Relaxed structures: TiRuRhZn

Films of TiRuRhZn with (110) faces were cut to different thicknesses. Each has the bulk's composition, and bare surfaces. The in-plane lattice was held at the bulk's, and all atoms relaxed.

TiRuRhZn (F-43m), relaxed in r2SCAN:
{"group": "F-43m", "cell": {"a": 6.051}, "sites": [["Rh", "4d", 0.25, 0.25, 0.75], ["Ru", "4c", 0.25, 0.25, 0.25], ["Ti", "4a", 0, 0, 0], ["Zn", "4b", 0, 0, 0.5]]}

TiRuRhZn (F-43m), relaxed in PBEsol:
{"group": "F-43m", "cell": {"a": 6.02}, "sites": [["Rh", "4d", 0.25, 0.25, 0.75], ["Ru", "4c", 0.25, 0.25, 0.25], ["Ti", "4a", 0, 0, 0], ["Zn", "4b", 0, 0, 0.5]]}

TiRuRhZn (F-43m), relaxed in r2SCAN+SOC:
{"group": "F-43m", "cell": {"a": 6.051}, "sites": [["Rh", "4d", 0.25, 0.25, 0.75], ["Ru", "4c", 0.25, 0.25, 0.25], ["Ti", "4a", 0, 0, 0], ["Zn", "4b", 0, 0, 0.5]]}

The (110) surface of TiRuRhZn (F-43m), 4.3 Å film, relaxed in r2SCAN:
8
Lattice="6.051 0 0 0 4.2787 0 0 0 15.1283" pbc="T T F"
Zn 6.041 2.139 6.322
Rh 1.455 0 6.589
Ti 3.032 2.139 6.589
Ru 4.6 0 6.653
Ti 0.006 0 8.539
Ru 1.575 2.139 8.475
Rh 4.48 2.139 8.539
Zn 3.015 0 8.807

The (110) surface of TiRuRhZn (F-43m), 4.3 Å film, relaxed in PBEsol:
8
Lattice="6.0196 0 0 0 4.2565 0 0 0 15.1283" pbc="T T F"
Zn 6.011 2.128 6.285
Rh 1.447 0 6.615
Ti 3.002 2.128 6.554
Ru 4.59 0 6.682
Ru 1.58 2.128 8.446
Rh 4.457 2.128 8.513
Ti 6.011 0 8.574
Zn 3.001 0 8.843

The (110) surface of TiRuRhZn (F-43m), 4.3 Å film, relaxed in r2SCAN+SOC:
8
Lattice="6.0513 0 0 0 4.2789 0 0 0 15.1283" pbc="T T F"
Zn 6.041 2.139 6.321
Rh 1.454 0 6.589
Ti 3.033 2.139 6.589
Ru 4.6 0 6.652
Ti 0.007 0 8.54
Ru 1.575 2.139 8.477
Rh 4.48 2.139 8.539
Zn 3.015 0 8.807

The (110) surface of TiRuRhZn (F-43m), 6.4 Å film, relaxed in r2SCAN:
12
Lattice="6.051 0 0 0 4.2787 0 0 0 17.2565" pbc="T T F"
Zn 0.009 2.139 6.29
Rh 1.453 0 6.594
Ru 4.597 0 6.573
Ti 3.027 2.139 6.659
Zn 3.037 0 8.628
Ti 6.021 0 8.628
Ru 1.497 2.139 8.628
Rh 4.552 2.139 8.628
Ti 3.027 2.139 10.598
Rh 1.453 0 10.662
Ru 4.597 0 10.684
Zn 0.009 2.139 10.966

The (110) surface of TiRuRhZn (F-43m), 6.4 Å film, relaxed in PBEsol:
12
Lattice="6.0196 0 0 0 4.2565 0 0 0 17.2565" pbc="T T F"
Zn 0.01 2.128 6.276
Rh 1.443 0 6.609
Ru 4.577 0 6.587
Ti 3.009 2.128 6.663
Zn 3.021 0 8.628
Ti 5.99 0 8.628
Ru 1.488 2.128 8.628
Rh 4.533 2.128 8.628
Rh 1.443 0 10.647
Ti 3.009 2.128 10.594
Ru 4.577 0 10.67
Zn 0.01 2.128 10.98

The (110) surface of TiRuRhZn (F-43m), 6.4 Å film, relaxed in r2SCAN+SOC:
12
Lattice="6.0513 0 0 0 4.2789 0 0 0 17.2565" pbc="T T F"
Zn 0.009 2.139 6.29
Rh 1.454 0 6.595
Ru 4.597 0 6.571
Ti 3.027 2.139 6.658
Zn 3.037 0 8.628
Ti 6.021 0 8.628
Ru 1.497 2.139 8.628
Rh 4.553 2.139 8.628
Ti 3.027 2.139 10.599
Rh 1.454 0 10.662
Ru 4.597 0 10.685
Zn 0.009 2.139 10.966

The (110) surface of TiRuRhZn (F-43m), 8.5 Å film, relaxed in r2SCAN:
16
Lattice="6.051 0 0 0 4.2787 0 0 0 19.3848" pbc="T T F"
Zn 0 2.139 6.338
Rh 1.436 0 6.575
Ru 4.61 0 6.579
Ti 3.047 2.139 6.644
Zn 3.029 0 8.616
Ti 6.031 0 8.642
Ru 1.506 2.139 8.589
Rh 4.546 2.139 8.628
Ti 3.005 2.139 10.742
Rh 1.52 0 10.757
Ru 4.531 0 10.796
Zn 0.003 2.139 10.769
Ti 0.022 0 12.741
Ru 1.584 2.139 12.806
Rh 4.462 2.139 12.81
Zn 3.025 0 13.046

The (110) surface of TiRuRhZn (F-43m), 8.5 Å film, relaxed in PBEsol:
16
Lattice="6.0196 0 0 0 4.2565 0 0 0 19.3848" pbc="T T F"
Zn 0.002 2.128 6.311
Rh 1.423 0 6.605
Ru 4.597 0 6.61
Ti 3.031 2.128 6.638
Zn 3.012 0 8.63
Ru 1.494 2.128 8.582
Rh 4.524 2.128 8.621
Ti 5.995 0 8.673
Ti 2.985 2.128 10.712
Rh 1.514 0 10.764
Ru 4.504 0 10.803
Zn 0.002 2.128 10.755
Ti 0.021 0 12.747
Ru 1.587 2.128 12.775
Rh 4.433 2.128 12.78
Zn 3.012 0 13.073

The (110) surface of TiRuRhZn (F-43m), 8.5 Å film, relaxed in r2SCAN+SOC:
16
Lattice="6.0513 0 0 0 4.2789 0 0 0 19.3848" pbc="T T F"
Zn 0 2.139 6.337
Rh 1.437 0 6.575
Ru 4.609 0 6.578
Ti 3.047 2.139 6.642
Zn 3.029 0 8.616
Ti 6.031 0 8.644
Ru 1.505 2.139 8.589
Rh 4.547 2.139 8.627
Ti 3.005 2.139 10.74
Rh 1.521 0 10.758
Ru 4.531 0 10.796
Zn 0.004 2.139 10.769
Ti 0.022 0 12.743
Ru 1.584 2.139 12.807
Rh 4.462 2.139 12.81
Zn 3.026 0 13.048

The (110) surface of TiRuRhZn (F-43m), 10.6 Å film, relaxed in r2SCAN:
20
Lattice="6.051 0 0 0 4.2787 0 0 0 21.513" pbc="T T F"
Zn 6.048 2.139 6.345
Rh 1.437 0 6.563
Ru 4.605 0 6.56
Ti 3.045 2.139 6.654
Zn 3.027 0 8.618
Ti 6.034 0 8.629
Ru 1.508 2.139 8.599
Rh 4.542 2.139 8.626
Rh 1.525 0 10.757
Ru 4.544 0 10.757
Zn 0.012 2.139 10.757
Ti 3.014 2.139 10.757
Zn 3.027 0 12.895
Ti 6.034 0 12.884
Ru 1.508 2.139 12.914
Rh 4.542 2.139 12.887
Ti 3.045 2.139 14.859
Rh 1.437 0 14.95
Ru 4.605 0 14.953
Zn 6.048 2.139 15.168

The (110) surface of TiRuRhZn (F-43m), 10.6 Å film, relaxed in PBEsol:
20
Lattice="6.0196 0 0 0 4.2565 0 0 0 21.513" pbc="T T F"
Zn 6.018 2.128 6.335
Rh 1.427 0 6.594
Ru 4.586 0 6.591
Ti 3.028 2.128 6.662
Zn 3.011 0 8.632
Ti 6.003 0 8.646
Ru 1.499 2.128 8.605
Rh 4.52 2.128 8.634
Rh 1.515 0 10.757
Ru 4.518 0 10.757
Zn 0.012 2.128 10.757
Ti 2.996 2.128 10.757
Zn 3.011 0 12.881
Ti 6.003 0 12.867
Ru 1.499 2.128 12.908
Rh 4.52 2.128 12.88
Rh 1.427 0 14.919
Ru 4.586 0 14.922
Ti 3.028 2.128 14.851
Zn 6.018 2.128 15.178

The (110) surface of TiRuRhZn (F-43m), 10.6 Å film, relaxed in r2SCAN+SOC:
20
Lattice="6.0513 0 0 0 4.2789 0 0 0 21.513" pbc="T T F"
Zn 6.049 2.139 6.344
Rh 1.437 0 6.563
Ru 4.605 0 6.559
Ti 3.045 2.139 6.652
Zn 3.027 0 8.619
Ti 6.035 0 8.629
Ru 1.508 2.139 8.598
Rh 4.542 2.139 8.626
Rh 1.525 0 10.757
Ru 4.544 0 10.757
Zn 0.012 2.139 10.757
Ti 3.013 2.139 10.757
Zn 3.027 0 12.894
Ti 6.035 0 12.884
Ru 1.508 2.139 12.915
Rh 4.542 2.139 12.887
Ti 3.045 2.139 14.861
Rh 1.437 0 14.95
Ru 4.605 0 14.954
Zn 6.049 2.139 15.17
